Relaxed structures: Mg4AsPN6

In Mg4AsPN6, every As atom was replaced by Nb, Sb or Ta. Each began in the structure of Mg4AsPN6, and the atoms and the lattice relaxed within its symmetry.

Mg4AsPN6 (Cm), relaxed in optPBE-vdW (VASP):
{"group": "Cm", "cell": {"a": 5.732, "b": 9.877, "c": 4.97, "beta": 90.21}, "sites": [["As", "2a", 0.161, 0.5, 0.4832], ["Mg", "4b", 0.1657, 0.1621, 0.4852], ["Mg", "4b", 0.338, 0.3324, 0.988], ["N", "2a", 0.114, 0.5, 0.1053], ["N", "2a", 0.3649, 0, 0.638], ["N", "4b", 0.1971, 0.1396, 0.0648], ["N", "4b", 0.3133, 0.3478, 0.5636], ["P", "2a", 0.332, 0, 0.9829]]}

Mg4NbPN6 (Cm), relaxed in PBEsol (our DFT code):
{"group": "Cm", "cell": {"a": 5.758, "b": 9.845, "c": 5.102, "beta": 90.61}, "sites": [["Mg", "4b", 0.1672, 0.1627, 0.4819], ["Mg", "4b", 0.3426, 0.3303, 0.9816], ["N", "2a", 0.1124, 0.5, 0.0855], ["N", "2a", 0.346, 0, 0.6523], ["N", "4b", 0.1982, 0.14, 0.0746], ["N", "4b", 0.3235, 0.3441, 0.5696], ["Nb", "2a", 0.1516, 0.5, 0.478], ["P", "2a", 0.3271, 0, 0.9815]]}

Mg4NbPN6 (Cm), relaxed in optPBE-vdW (VASP):
{"group": "Cm", "cell": {"a": 5.783, "b": 9.887, "c": 5.164, "beta": 90.6}, "sites": [["Mg", "4b", 0.1672, 0.1626, 0.4802], ["Mg", "4b", 0.3425, 0.3302, 0.9797], ["N", "2a", 0.1131, 0.5, 0.0857], ["N", "2a", 0.3451, 0, 0.654], ["N", "4b", 0.1981, 0.14, 0.0756], ["N", "4b", 0.3238, 0.3437, 0.5709], ["Nb", "2a", 0.1519, 0.5, 0.478], ["P", "2a", 0.3268, 0, 0.9819]]}

Mg4SbPN6 (Cm), relaxed in PBEsol (our DFT code):
{"group": "Cm", "cell": {"a": 5.784, "b": 9.979, "c": 5.075, "beta": 90.37}, "sites": [["Mg", "4b", 0.1653, 0.1613, 0.481], ["Mg", "4b", 0.3432, 0.3273, 0.9829], ["N", "2a", 0.1123, 0.5, 0.0829], ["N", "2a", 0.343, 0, 0.6468], ["N", "4b", 0.1974, 0.138, 0.0729], ["N", "4b", 0.3241, 0.3367, 0.5716], ["P", "2a", 0.326, 0, 0.9823], ["Sb", "2a", 0.1586, 0.5, 0.4838]]}

Mg4SbPN6 (Cm), relaxed in optPBE-vdW (VASP):
{"group": "Cm", "cell": {"a": 5.813, "b": 10.025, "c": 5.15, "beta": 90.35}, "sites": [["Mg", "4b", 0.1654, 0.1613, 0.4787], ["Mg", "4b", 0.3434, 0.3271, 0.9804], ["N", "2a", 0.1131, 0.5, 0.0818], ["N", "2a", 0.3401, 0, 0.6491], ["N", "4b", 0.1972, 0.1381, 0.0745], ["N", "4b", 0.3255, 0.3355, 0.5739], ["P", "2a", 0.325, 0, 0.9828], ["Sb", "2a", 0.1589, 0.5, 0.4838]]}

Mg4TaPN6 (Cm), relaxed in PBEsol (our DFT code):
{"group": "Cm", "cell": {"a": 5.761, "b": 9.86, "c": 5.098, "beta": 90.56}, "sites": [["Mg", "4b", 0.1668, 0.163, 0.4824], ["Mg", "4b", 0.343, 0.3298, 0.9809], ["N", "2a", 0.1117, 0.5, 0.0872], ["N", "2a", 0.3475, 0, 0.6519], ["N", "4b", 0.1982, 0.1398, 0.0741], ["N", "4b", 0.3236, 0.3435, 0.5698], ["P", "2a", 0.3265, 0, 0.9816], ["Ta", "2a", 0.1514, 0.5, 0.4773]]}

Mg4TaPN6 (Cm), relaxed in optPBE-vdW (VASP):
{"group": "Cm", "cell": {"a": 5.789, "b": 9.906, "c": 5.162, "beta": 90.55}, "sites": [["Mg", "4b", 0.1667, 0.1629, 0.4807], ["Mg", "4b", 0.343, 0.3297, 0.979], ["N", "2a", 0.1124, 0.5, 0.087], ["N", "2a", 0.3461, 0, 0.6537], ["N", "4b", 0.1981, 0.1398, 0.0753], ["N", "4b", 0.3241, 0.343, 0.5713], ["P", "2a", 0.3261, 0, 0.982], ["Ta", "2a", 0.1515, 0.5, 0.4774]]}

Mg4NbPN6 (Cm), held on the lattice of Mg4AsPN6, relaxed in r2SCAN (our DFT code):
{"group": "Cm", "cell": {"a": 5.698, "b": 9.825, "c": 4.877, "beta": 90.18}, "sites": [["Mg", "4b", 0.1682, 0.1634, 0.4897], ["Mg", "4b", 0.3426, 0.3289, 0.9916], ["N", "2a", 0.1134, 0.5, 0.0744], ["N", "2a", 0.3402, 0, 0.6403], ["N", "4b", 0.1972, 0.1399, 0.0716], ["N", "4b", 0.3253, 0.342, 0.5656], ["Nb", "2a", 0.1557, 0.5, 0.4823], ["P", "2a", 0.3243, 0, 0.9786]]}

Mg4NbPN6 (Cm), held on the lattice of Mg4AsPN6, relaxed in PBEsol (our DFT code):
{"group": "Cm", "cell": {"a": 5.713, "b": 9.841, "c": 4.879, "beta": 90.2}, "sites": [["Mg", "4b", 0.1683, 0.1635, 0.4903], ["Mg", "4b", 0.3423, 0.3293, 0.9921], ["N", "2a", 0.1133, 0.5, 0.0751], ["N", "2a", 0.3414, 0, 0.6397], ["N", "4b", 0.197, 0.1403, 0.0711], ["N", "4b", 0.3252, 0.3425, 0.565], ["Nb", "2a", 0.1551, 0.5, 0.4816], ["P", "2a", 0.3245, 0, 0.979]]}

Mg4NbPN6 (Cm), held on the lattice of Mg4AsPN6, relaxed in optPBE-vdW (VASP):
{"group": "Cm", "cell": {"a": 5.732, "b": 9.877, "c": 4.97, "beta": 90.21}, "sites": [["Mg", "4b", 0.1683, 0.1632, 0.4866], ["Mg", "4b", 0.3423, 0.3294, 0.9879], ["N", "2a", 0.1139, 0.5, 0.0774], ["N", "2a", 0.3412, 0, 0.6442], ["N", "4b", 0.1971, 0.1402, 0.0732], ["N", "4b", 0.3251, 0.3424, 0.5677], ["Nb", "2a", 0.1548, 0.5, 0.4805], ["P", "2a", 0.3246, 0, 0.9798]]}
